Relaxed structures: ScMn2Al5

In ScMn2Al5, every Sc atom was replaced by Mg or Hf. Each began in the structure of ScMn2Al5, and the atoms and the lattice relaxed within its symmetry.

ScMn2Al5 (I4/mmm), spin-polarized, relaxed in PBEsol (VASP):
{"group": "I4/mmm", "cell": {"a": 3.923, "c": 15.457}, "sites": [["Al", "2b", 0, 0, 0.5], ["Al", "8g", 0, 0.5, 0.1416], ["Mn", "4e", 0, 0, 0.2441], ["Sc", "2a", 0, 0, 0]]}
